Relaxed structures: ScPt2Si2

In ScPt2Si2, one Si atom in 16 (4-fold site) was replaced by Ni, Sn or Sb. All runs used one cell of 40 atoms, in which the atoms and the lattice relaxed.

ScPt2Si2 (P4/nmm), relaxed in r2SCAN:
{"group": "P4/nmm", "origin": 2, "cell": {"a": 3.931, "c": 10.46}, "sites": [["Pt", "2a", 0.25, 0.75, 0], ["Pt", "2c", 0.25, 0.25, 0.6352], ["Sc", "2c", 0.25, 0.25, 0.237], ["Si", "2b", 0.25, 0.75, 0.5], ["Si", "2c", 0.25, 0.25, 0.8575]]}

ScPt2Si2 (P4/nmm), relaxed in PBEsol:
{"group": "P4/nmm", "origin": 2, "cell": {"a": 3.874, "c": 10.615}, "sites": [["Pt", "2a", 0.25, 0.75, 0], ["Pt", "2c", 0.25, 0.25, 0.6374], ["Sc", "2c", 0.25, 0.25, 0.2316], ["Si", "2b", 0.25, 0.75, 0.5], ["Si", "2c", 0.25, 0.25, 0.8561]]}

ScPt2Si2 (P4/nmm), relaxed in r2SCAN+rVV10:
{"group": "P4/nmm", "origin": 2, "cell": {"a": 3.905, "c": 10.51}, "sites": [["Pt", "2a", 0.25, 0.75, 0], ["Pt", "2c", 0.25, 0.25, 0.6362], ["Sc", "2c", 0.25, 0.25, 0.2354], ["Si", "2b", 0.25, 0.75, 0.5], ["Si", "2c", 0.25, 0.25, 0.8569]]}

ScPt2Si2 (P4/nmm), relaxed in HSE06:
{"group": "P4/nmm", "origin": 2, "cell": {"a": 3.872, "c": 10.668}, "sites": [["Pt", "2a", 0.25, 0.75, 0], ["Pt", "2c", 0.25, 0.25, 0.6378], ["Sc", "2c", 0.25, 0.25, 0.2341], ["Si", "2b", 0.25, 0.75, 0.5], ["Si", "2c", 0.25, 0.25, 0.8559]]}

ScPt2Si2 (P4/nmm), relaxed in HISS:
{"group": "P4/nmm", "origin": 2, "cell": {"a": 3.854, "c": 10.653}, "sites": [["Pt", "2a", 0.25, 0.75, 0], ["Pt", "2c", 0.25, 0.25, 0.6383], ["Sc", "2c", 0.25, 0.25, 0.2349], ["Si", "2b", 0.25, 0.75, 0.5], ["Si", "2c", 0.25, 0.25, 0.856]]}

Ni substituting for Si (4-fold site) in ScPt2Si2 (P4/nmm), 1 in 16, relaxed in r2SCAN:
{"group": "I-4m2", "cell": {"a": 7.899, "c": 20.703}, "sites": [["Ni", "2a", 0, 0, 0], ["Pt", "2c", 0, 0.5, 0.25], ["Pt", "2d", 0, 0.5, 0.75], ["Pt", "4e", 0, 0, 0.2518], ["Pt", "8h", 0.2489, 0.2511, 0.25], ["Pt", "8i", 0, 0.2514, 0.4346], ["Pt", "8i", 0, 0.2549, 0.9295], ["Sc", "8i", 0, 0.2469, 0.1264], ["Sc", "8i", 0, 0.2484, 0.6278], ["Si", "2b", 0, 0, 0.5], ["Si", "4f", 0, 0.5, 0.5019], ["Si", "8g", 0.2413, 0.2413, 0], ["Si", "8i", 0, 0.25, 0.8191], ["Si", "8i", 0, 0.2517, 0.3221]]}

Ni substituting for Si (4-fold site) in ScPt2Si2 (P4/nmm), 1 in 16, relaxed in PBEsol:
{"group": "I-4m2", "cell": {"a": 7.814, "c": 20.862}, "sites": [["Ni", "2a", 0, 0, 0], ["Pt", "2c", 0, 0.5, 0.25], ["Pt", "2d", 0, 0.5, 0.75], ["Pt", "4e", 0, 0, 0.252], ["Pt", "8h", 0.2485, 0.2515, 0.25], ["Pt", "8i", 0, 0.2522, 0.4343], ["Pt", "8i", 0, 0.2555, 0.9282], ["Sc", "8i", 0, 0.2452, 0.1274], ["Sc", "8i", 0, 0.2483, 0.6293], ["Si", "2b", 0, 0, 0.5], ["Si", "4f", 0, 0.5, 0.5024], ["Si", "8g", 0.2393, 0.2393, 0], ["Si", "8i", 0, 0.2499, 0.8192], ["Si", "8i", 0, 0.252, 0.3229]]}

Ni substituting for Si (4-fold site) in ScPt2Si2 (P4/nmm), 1 in 16, relaxed in r2SCAN+rVV10:
{"group": "I-4m2", "cell": {"a": 7.86, "c": 20.733}, "sites": [["Ni", "2a", 0, 0, 0], ["Pt", "2c", 0, 0.5, 0.25], ["Pt", "2d", 0, 0.5, 0.75], ["Pt", "4e", 0, 0, 0.2517], ["Pt", "8h", 0.249, 0.251, 0.25], ["Pt", "8i", 0, 0.2513, 0.4342], ["Pt", "8i", 0, 0.2548, 0.9294], ["Sc", "8i", 0, 0.2469, 0.1268], ["Sc", "8i", 0, 0.2484, 0.6282], ["Si", "2b", 0, 0, 0.5], ["Si", "4f", 0, 0.5, 0.5018], ["Si", "8g", 0.2415, 0.2415, 0], ["Si", "8i", 0, 0.2499, 0.8194], ["Si", "8i", 0, 0.2517, 0.3222]]}

Ni substituting for Si (4-fold site) in ScPt2Si2 (P4/nmm), 1 in 16, relaxed in HSE06:
{"group": "I-4m2", "cell": {"a": 7.837, "c": 20.851}, "sites": [["Ni", "2a", 0, 0, 0], ["Pt", "2c", 0, 0.5, 0.25], ["Pt", "2d", 0, 0.5, 0.75], ["Pt", "4e", 0, 0, 0.2516], ["Pt", "8h", 0.2491, 0.2509, 0.25], ["Pt", "8i", 0, 0.2508, 0.4336], ["Pt", "8i", 0, 0.256, 0.9292], ["Sc", "8i", 0, 0.2472, 0.1262], ["Sc", "8i", 0, 0.2481, 0.6278], ["Si", "2b", 0, 0, 0.5], ["Si", "4f", 0, 0.5, 0.5012], ["Si", "8g", 0.2419, 0.2419, 0], ["Si", "8i", 0, 0.2497, 0.8199], ["Si", "8i", 0, 0.2519, 0.3223]]}

Sn substituting for Si (4-fold site) in ScPt2Si2 (P4/nmm), 1 in 16, relaxed in r2SCAN:
{"group": "I-4m2", "cell": {"a": 7.835, "c": 21.351}, "sites": [["Pt", "2c", 0, 0.5, 0.25], ["Pt", "2d", 0, 0.5, 0.75], ["Pt", "4e", 0, 0, 0.2486], ["Pt", "8h", 0.2497, 0.2503, 0.75], ["Pt", "8i", 0, 0.2472, 0.4298], ["Pt", "8i", 0, 0.2708, 0.9293], ["Sc", "8i", 0, 0.2458, 0.6344], ["Sc", "8i", 0, 0.2523, 0.1351], ["Si", "2b", 0, 0, 0.5], ["Si", "4f", 0, 0.5, 0.0048], ["Si", "8g", 0.2445, 0.2445, 0.5], ["Si", "8i", 0, 0.25, 0.3206], ["Si", "8i", 0, 0.2502, 0.8209], ["Sn", "2a", 0, 0, 0]]}

Sn substituting for Si (4-fold site) in ScPt2Si2 (P4/nmm), 1 in 16, relaxed in PBEsol:
{"group": "I-4m2", "cell": {"a": 7.761, "c": 21.463}, "sites": [["Pt", "2c", 0, 0.5, 0.25], ["Pt", "2d", 0, 0.5, 0.75], ["Pt", "4e", 0, 0, 0.2485], ["Pt", "8h", 0.25, 0.25, 0.25], ["Pt", "8i", 0, 0.2469, 0.4292], ["Pt", "8i", 0, 0.2722, 0.9289], ["Sc", "8i", 0, 0.2466, 0.6362], ["Sc", "8i", 0, 0.2507, 0.1357], ["Si", "2b", 0, 0, 0.5], ["Si", "4f", 0, 0.5, 0.0055], ["Si", "8g", 0.2443, 0.2443, 0.5], ["Si", "8i", 0, 0.25, 0.3209], ["Si", "8i", 0, 0.2509, 0.8212], ["Sn", "2a", 0, 0, 0]]}

Sn substituting for Si (4-fold site) in ScPt2Si2 (P4/nmm), 1 in 16, relaxed in r2SCAN+rVV10:
{"group": "I-4m2", "cell": {"a": 7.798, "c": 21.37}, "sites": [["Pt", "2c", 0, 0.5, 0.25], ["Pt", "2d", 0, 0.5, 0.75], ["Pt", "4e", 0, 0, 0.2487], ["Pt", "8h", 0.2497, 0.2503, 0.75], ["Pt", "8i", 0, 0.2471, 0.4295], ["Pt", "8i", 0, 0.271, 0.9291], ["Sc", "8i", 0, 0.2459, 0.6347], ["Sc", "8i", 0, 0.2517, 0.135], ["Si", "2b", 0, 0, 0.5], ["Si", "4f", 0, 0.5, 0.005], ["Si", "8g", 0.2445, 0.2445, 0.5], ["Si", "8i", 0, 0.2502, 0.3207], ["Si", "8i", 0, 0.2502, 0.821], ["Sn", "2a", 0, 0, 0]]}

Sn substituting for Si (4-fold site) in ScPt2Si2 (P4/nmm), 1 in 16, relaxed in HSE06:
{"group": "I-4m2", "cell": {"a": 7.76, "c": 21.559}, "sites": [["Pt", "2c", 0, 0.5, 0.25], ["Pt", "2d", 0, 0.5, 0.75], ["Pt", "4e", 0, 0, 0.2484], ["Pt", "8h", 0.2495, 0.2505, 0.75], ["Pt", "8i", 0, 0.2469, 0.4289], ["Pt", "8i", 0, 0.2722, 0.9289], ["Sc", "8i", 0, 0.2446, 0.6347], ["Sc", "8i", 0, 0.2517, 0.1351], ["Si", "2b", 0, 0, 0.5], ["Si", "4f", 0, 0.5, 0.0054], ["Si", "8g", 0.244, 0.244, 0.5], ["Si", "8i", 0, 0.2501, 0.8215], ["Si", "8i", 0, 0.2504, 0.3208], ["Sn", "2a", 0, 0, 0]]}

Sn substituting for Si (4-fold site) in ScPt2Si2 (P4/nmm), 1 in 16, relaxed in HISS:
{"group": "I-4m2", "cell": {"a": 7.721, "c": 21.545}, "sites": [["Pt", "2c", 0, 0.5, 0.25], ["Pt", "2d", 0, 0.5, 0.75], ["Pt", "4e", 0, 0, 0.2487], ["Pt", "8h", 0.2495, 0.2505, 0.75], ["Pt", "8i", 0, 0.2473, 0.4288], ["Pt", "8i", 0, 0.2711, 0.9285], ["Sc", "8i", 0, 0.2447, 0.6344], ["Sc", "8i", 0, 0.2519, 0.135], ["Si", "2b", 0, 0, 0.5], ["Si", "4f", 0, 0.5, 0.0048], ["Si", "8g", 0.2442, 0.2442, 0.5], ["Si", "8i", 0, 0.25, 0.8215], ["Si", "8i", 0, 0.2505, 0.321], ["Sn", "2a", 0, 0, 0]]}

Sb substituting for Si (4-fold site) in ScPt2Si2 (P4/nmm), 1 in 16, relaxed in r2SCAN:
{"group": "I-4m2", "cell": {"a": 7.823, "c": 21.435}, "sites": [["Pt", "2c", 0, 0.5, 0.25], ["Pt", "2d", 0, 0.5, 0.75], ["Pt", "4e", 0, 0, 0.2485], ["Pt", "8h", 0.2497, 0.2503, 0.75], ["Pt", "8i", 0, 0.2472, 0.4294], ["Pt", "8i", 0, 0.2694, 0.9294], ["Sb", "2a", 0, 0, 0], ["Sc", "8i", 0, 0.2481, 0.6353], ["Sc", "8i", 0, 0.2537, 0.1365], ["Si", "2b", 0, 0, 0.5], ["Si", "4f", 0, 0.5, 0.0047], ["Si", "8g", 0.242, 0.242, 0.5], ["Si", "8i", 0, 0.2493, 0.3205], ["Si", "8i", 0, 0.2502, 0.8211]]}

Sb substituting for Si (4-fold site) in ScPt2Si2 (P4/nmm), 1 in 16, relaxed in PBEsol:
{"group": "I-4m2", "cell": {"a": 7.76, "c": 21.5}, "sites": [["Pt", "2c", 0, 0.5, 0.25], ["Pt", "2d", 0, 0.5, 0.75], ["Pt", "4e", 0, 0, 0.2486], ["Pt", "8h", 0.25, 0.25, 0.25], ["Pt", "8i", 0, 0.2469, 0.429], ["Pt", "8i", 0, 0.2705, 0.929], ["Sb", "2a", 0, 0, 0], ["Sc", "8i", 0, 0.2485, 0.6366], ["Sc", "8i", 0, 0.2523, 0.137], ["Si", "2b", 0, 0, 0.5], ["Si", "4f", 0, 0.5, 0.0053], ["Si", "8g", 0.2421, 0.2421, 0.5], ["Si", "8i", 0, 0.2493, 0.3208], ["Si", "8i", 0, 0.2507, 0.8213]]}

Sb substituting for Si (4-fold site) in ScPt2Si2 (P4/nmm), 1 in 16, relaxed in r2SCAN+rVV10:
{"group": "I-4m2", "cell": {"a": 7.789, "c": 21.439}, "sites": [["Pt", "2c", 0, 0.5, 0.25], ["Pt", "2d", 0, 0.5, 0.75], ["Pt", "4e", 0, 0, 0.2485], ["Pt", "8h", 0.2498, 0.2502, 0.75], ["Pt", "8i", 0, 0.2472, 0.4292], ["Pt", "8i", 0, 0.2693, 0.9292], ["Sb", "2a", 0, 0, 0], ["Sc", "8i", 0, 0.2481, 0.6354], ["Sc", "8i", 0, 0.2532, 0.1364], ["Si", "2b", 0, 0, 0.5], ["Si", "4f", 0, 0.5, 0.0048], ["Si", "8g", 0.242, 0.242, 0.5], ["Si", "8i", 0, 0.2493, 0.3206], ["Si", "8i", 0, 0.2503, 0.8212]]}

Sb substituting for Si (4-fold site) in ScPt2Si2 (P4/nmm), 1 in 16, relaxed in HSE06:
{"group": "I-4m2", "cell": {"a": 7.751, "c": 21.627}, "sites": [["Pt", "2c", 0, 0.5, 0.25], ["Pt", "2d", 0, 0.5, 0.75], ["Pt", "4e", 0, 0, 0.2486], ["Pt", "8h", 0.2498, 0.2502, 0.75], ["Pt", "8i", 0, 0.2474, 0.4288], ["Pt", "8i", 0, 0.2689, 0.9288], ["Sb", "2a", 0, 0, 0], ["Sc", "8i", 0, 0.248, 0.6357], ["Sc", "8i", 0, 0.2528, 0.1366], ["Si", "2b", 0, 0, 0.5], ["Si", "4f", 0, 0.5, 0.0045], ["Si", "8g", 0.2419, 0.2419, 0.5], ["Si", "8i", 0, 0.2494, 0.321], ["Si", "8i", 0, 0.2505, 0.8215]]}

Sb substituting for Si (4-fold site) in ScPt2Si2 (P4/nmm), 1 in 16, relaxed in HISS:
{"group": "I-4m2", "cell": {"a": 7.718, "c": 21.572}, "sites": [["Pt", "2c", 0, 0.5, 0.25], ["Pt", "2d", 0, 0.5, 0.75], ["Pt", "4e", 0, 0, 0.2487], ["Pt", "8h", 0.2496, 0.2504, 0.75], ["Pt", "8i", 0, 0.2475, 0.4287], ["Pt", "8i", 0, 0.2678, 0.9288], ["Sb", "2a", 0, 0, 0], ["Sc", "8i", 0, 0.2477, 0.6351], ["Sc", "8i", 0, 0.2532, 0.1363], ["Si", "2b", 0, 0, 0.5], ["Si", "4f", 0, 0.5, 0.0042], ["Si", "8g", 0.2418, 0.2418, 0.5], ["Si", "8i", 0, 0.2496, 0.321], ["Si", "8i", 0, 0.25, 0.8216]]}
